Relaxed structures: Ti

Superlattices of Ti and Ag were built with (0001) interfaces. Each has n planes of Ti and then n of Ag, and n was varied. Each stands free: its atoms and lattice relaxed, so the two kinds of layer share one in-plane lattice. The two pure crystals are given unstrained, in the same structure.

Ti (P63/mmc), relaxed in rMS-RPBEl (VASP):
{"group": "P6_3/mmc", "cell": {"a": 2.941, "c": 4.663}, "sites": [["Ti", "2c", "1/3", "2/3", 0.25]]}

TiAg (P-6m2), 1 + 1 superlattice, relaxed in PBEsol (our DFT code):
{"group": "P-6m2", "cell": {"a": 2.803, "c": 4.821}, "sites": [["Ag", "1a", 0, 0, 0], ["Ti", "1d", "1/3", "2/3", 0.5]]}

TiAg (P-6m2), 1 + 1 superlattice, relaxed in LDA (VASP):
{"group": "P-6m2", "cell": {"a": 2.764, "c": 4.784}, "sites": [["Ag", "1a", 0, 0, 0], ["Ti", "1d", "1/3", "2/3", 0.5]]}

TiAg (P-6m2), 1 + 1 superlattice, relaxed in r2SCAN (our DFT code):
{"group": "P-6m2", "cell": {"a": 2.837, "c": 4.864}, "sites": [["Ag", "1a", 0, 0, 0], ["Ti", "1d", "1/3", "2/3", 0.5]]}

TiAg (P-6m2), 1 + 1 superlattice, relaxed in rMS-RPBEl (VASP):
{"group": "P-6m2", "cell": {"a": 2.849, "c": 4.846}, "sites": [["Ag", "1a", 0, 0, 0], ["Ti", "1d", "1/3", "2/3", 0.5]]}

TiAg (P-3m1), 2 + 2 superlattice, relaxed in PBEsol (our DFT code):
{"group": "P-3m1", "cell": {"a": 2.889, "c": 9.24}, "sites": [["Ag", "2d", "1/3", "2/3", 0.8705], ["Ti", "2d", "1/3", "2/3", 0.3829]]}

TiAg (P-3m1), 2 + 2 superlattice, relaxed in LDA (VASP):
{"group": "P-3m1", "cell": {"a": 2.848, "c": 9.16}, "sites": [["Ag", "2d", "1/3", "2/3", 0.871], ["Ti", "2d", "1/3", "2/3", 0.3824]]}

TiAg (P-3m1), 2 + 2 superlattice, relaxed in r2SCAN (our DFT code):
{"group": "P-3m1", "cell": {"a": 2.935, "c": 9.29}, "sites": [["Ag", "2d", "1/3", "2/3", 0.87], ["Ti", "2d", "1/3", "2/3", 0.3837]]}

TiAg (P-3m1), 2 + 2 superlattice, relaxed in rMS-RPBEl (VASP):
{"group": "P-3m1", "cell": {"a": 2.939, "c": 9.297}, "sites": [["Ag", "2d", "1/3", "2/3", 0.8701], ["Ti", "2d", "1/3", "2/3", 0.3827]]}

TiAg (P-6m2), 3 + 3 superlattice, relaxed in PBEsol (our DFT code):
{"group": "P-6m2", "cell": {"a": 2.878, "c": 13.939}, "sites": [["Ag", "1c", "1/3", "2/3", 0], ["Ag", "2g", 0, 0, 0.1703], ["Ti", "1b", 0, 0, 0.5], ["Ti", "2h", "1/3", "2/3", 0.3384]]}

TiAg (P-6m2), 3 + 3 superlattice, relaxed in LDA (VASP):
{"group": "P-6m2", "cell": {"a": 2.837, "c": 13.811}, "sites": [["Ag", "1c", "1/3", "2/3", 0], ["Ag", "2g", 0, 0, 0.1699], ["Ti", "1b", 0, 0, 0.5], ["Ti", "2h", "1/3", "2/3", 0.3381]]}

TiAg (P-6m2), 3 + 3 superlattice, relaxed in r2SCAN (our DFT code):
{"group": "P-6m2", "cell": {"a": 2.92, "c": 14.043}, "sites": [["Ag", "1c", "1/3", "2/3", 0], ["Ag", "2g", 0, 0, 0.1709], ["Ti", "1b", 0, 0, 0.5], ["Ti", "2h", "1/3", "2/3", 0.3389]]}

TiAg (P-6m2), 3 + 3 superlattice, relaxed in rMS-RPBEl (VASP):
{"group": "P-6m2", "cell": {"a": 2.922, "c": 14.077}, "sites": [["Ag", "1c", "1/3", "2/3", 0], ["Ag", "2g", 0, 0, 0.1704], ["Ti", "1b", 0, 0, 0.5], ["Ti", "2h", "1/3", "2/3", 0.3376]]}

TiAg (P-3m1), 4 + 4 superlattice, relaxed in PBEsol (our DFT code):
{"group": "P-3m1", "cell": {"a": 2.886, "c": 18.544}, "sites": [["Ag", "2d", "1/3", "2/3", 0.063], ["Ag", "2d", "1/3", "2/3", 0.8095], ["Ti", "2d", "1/3", "2/3", 0.3164], ["Ti", "2d", "1/3", "2/3", 0.5639]]}

TiAg (P-3m1), 4 + 4 superlattice, relaxed in LDA (VASP):
{"group": "P-3m1", "cell": {"a": 2.846, "c": 18.359}, "sites": [["Ag", "2d", "1/3", "2/3", 0.0629], ["Ag", "2d", "1/3", "2/3", 0.8099], ["Ti", "2d", "1/3", "2/3", 0.3162], ["Ti", "2d", "1/3", "2/3", 0.5637]]}

TiAg (P-3m1), 4 + 4 superlattice, relaxed in r2SCAN (our DFT code):
{"group": "P-3m1", "cell": {"a": 2.927, "c": 18.711}, "sites": [["Ag", "2d", "1/3", "2/3", 0.0631], ["Ag", "2d", "1/3", "2/3", 0.8092], ["Ti", "2d", "1/3", "2/3", 0.3167], ["Ti", "2d", "1/3", "2/3", 0.5648]]}

TiAg (P-3m1), 4 + 4 superlattice, relaxed in rMS-RPBEl (VASP):
{"group": "P-3m1", "cell": {"a": 2.931, "c": 18.732}, "sites": [["Ag", "2d", "1/3", "2/3", 0.0629], ["Ag", "2d", "1/3", "2/3", 0.8097], ["Ti", "2d", "1/3", "2/3", 0.3154], ["Ti", "2d", "1/3", "2/3", 0.5649]]}

Ag (P63/mmc), relaxed in rMS-RPBEl (VASP):
{"group": "P6_3/mmc", "cell": {"a": 2.904, "c": 4.739}, "sites": [["Ag", "2c", "1/3", "2/3", 0.25]]}
